Relaxed structures: CsRbMg2Bi2

In CsRbMg2Bi2, one Mg atom in 8 was replaced by Li, In or Au. All runs used one cell of 24 atoms, in which the atoms and the lattice relaxed.

Li substituting for Mg in CsRbMg2Bi2 (P4mm), 1 in 8, relaxed in r2SCAN:
{"group": "Imm2", "cell": {"a": 9.976, "b": 10.008, "c": 18.028}, "sites": [["Bi", "4c", 0.2492, 0.5, 0.4142], ["Bi", "4c", 0.2494, 0.5, 0.9132], ["Bi", "4d", 0, 0.2505, 0.2282], ["Bi", "4d", 0, 0.2513, 0.7272], ["Cs", "4d", 0, 0.2487, 0.9993], ["Cs", "4d", 0, 0.2493, 0.5012], ["Li", "2a", 0, 0, 0.821], ["Mg", "2a", 0, 0, 0.321], ["Mg", "2b", 0, 0.5, 0.3238], ["Mg", "2b", 0, 0.5, 0.8185], ["Mg", "8e", 0.2467, 0.2472, 0.8216], ["Rb", "4c", 0.2477, 0, 0.6543], ["Rb", "4c", 0.2492, 0.5, 0.6505]]}

Li substituting for Mg in CsRbMg2Bi2 (P4mm), 1 in 8, relaxed in PBEsol:
{"group": "Imm2", "cell": {"a": 9.895, "b": 9.914, "c": 17.744}, "sites": [["Bi", "4c", 0.2492, 0, 0.9159], ["Bi", "4c", 0.2495, 0.5, 0.9168], ["Bi", "4d", 0, 0.2493, 0.2265], ["Bi", "4d", 0, 0.2498, 0.7254], ["Cs", "4d", 0, 0.2503, 0.4997], ["Cs", "4d", 0, 0.251, 0.9982], ["Li", "2b", 0, 0.5, 0.8214], ["Mg", "2a", 0, 0, 0.3245], ["Mg", "2a", 0, 0, 0.8187], ["Mg", "2b", 0, 0.5, 0.3214], ["Mg", "8e", 0.2465, 0.253, 0.8218], ["Rb", "4c", 0.2482, 0.5, 0.6539], ["Rb", "4c", 0.2491, 0, 0.6506]]}

In substituting for Mg in CsRbMg2Bi2 (P4mm), 1 in 8, relaxed in r2SCAN:
{"group": "Imm2", "cell": {"a": 10.095, "b": 10.124, "c": 17.905}, "sites": [["Bi", "4c", 0.2435, 0.5, 0.4144], ["Bi", "4c", 0.2497, 0, 0.4147], ["Bi", "4d", 0, 0.2496, 0.2276], ["Bi", "4d", 0, 0.2592, 0.7271], ["Cs", "4d", 0, 0.2475, 0.9984], ["Cs", "4d", 0, 0.2483, 0.5001], ["In", "2a", 0, 0, 0.8195], ["Mg", "2a", 0, 0, 0.3217], ["Mg", "2b", 0, 0.5, 0.3199], ["Mg", "2b", 0, 0.5, 0.8229], ["Mg", "8e", 0.2478, 0.2471, 0.3216], ["Rb", "4c", 0.2465, 0, 0.6547], ["Rb", "4c", 0.2472, 0, 0.1513]]}

In substituting for Mg in CsRbMg2Bi2 (P4mm), 1 in 8, relaxed in PBEsol:
{"group": "Imm2", "cell": {"a": 10.02, "b": 10.039, "c": 17.597}, "sites": [["Bi", "4c", 0.2441, 0, 0.4168], ["Bi", "4c", 0.2496, 0.5, 0.4175], ["Bi", "4d", 0, 0.2426, 0.7257], ["Bi", "4d", 0, 0.2505, 0.2256], ["Cs", "4d", 0, 0.2515, 0.4983], ["Cs", "4d", 0, 0.2523, 0.9971], ["In", "2b", 0, 0.5, 0.8205], ["Mg", "2a", 0, 0, 0.3198], ["Mg", "2a", 0, 0, 0.8235], ["Mg", "2b", 0, 0.5, 0.322], ["Mg", "8e", 0.2479, 0.2526, 0.3219], ["Rb", "4c", 0.2471, 0.5, 0.6541], ["Rb", "4c", 0.2475, 0.5, 0.1517]]}

Au substituting for Mg in CsRbMg2Bi2 (P4mm), 1 in 8, relaxed in r2SCAN:
24
Lattice="-10.1191 0 0.0019 0 9.8158 0 -5.0577 -4.9079 -9.0903" pbc="T T T"
Cs -5.034 4.908 -9.005
Rb -7.596 -2.522 -6.378
Rb -7.596 2.522 -6.378
Rb -12.706 -2.361 -6.172
Rb -12.706 2.361 -6.172
Bi -10.014 0 -5.13
Bi -5.189 0 -5.024
Bi -10.174 4.908 -4.93
Bi -5.086 4.908 -4.9
Mg -7.602 0 -3.332
Mg -5.107 2.374 -3.27
Mg -7.642 4.908 -3.251
Mg -2.554 4.908 -3.267
Mg -5.107 7.442 -3.27
Mg -10.182 2.367 -3.24
Mg -10.182 7.448 -3.24
Au -1.783 0 -3.029
Bi -7.656 2.435 -1.599
Bi -2.599 2.399 -1.576
Bi -7.656 7.38 -1.599
Bi -2.599 7.417 -1.576
Cs -5.125 4.908 -0.077
Cs -5.113 0 -0.019
Cs -0.032 4.908 -0.01

Au substituting for Mg in CsRbMg2Bi2 (P4mm), 1 in 8, relaxed in PBEsol:
24
Lattice="-9.9685 0 0.0071 0 9.7367 0 -4.9778 -4.8683 -8.9482" pbc="T T T"
Cs -4.97 4.868 -8.902
Rb -7.468 -2.484 -6.259
Rb -7.468 2.484 -6.259
Rb -12.505 -2.373 -6.118
Rb -12.505 2.373 -6.118
Bi -9.902 0 -5.071
Bi -5.021 0 -4.933
Bi -10.016 4.868 -4.883
Bi -5.002 4.868 -4.856
Mg -7.481 0 -3.275
Mg -10.047 2.338 -3.184
Mg -5.006 2.365 -3.193
Mg -7.526 4.868 -3.197
Mg -2.509 4.868 -3.193
Mg -10.047 7.399 -3.184
Mg -5.006 7.372 -3.193
Au -1.9 0 -3.04
Bi -7.54 2.414 -1.524
Bi -2.549 2.376 -1.489
Bi -7.54 7.323 -1.524
Bi -2.549 7.361 -1.489
Cs -5.047 4.868 -0.089
Cs -5.028 0 -0.035
Cs -0.024 4.868 -0.028
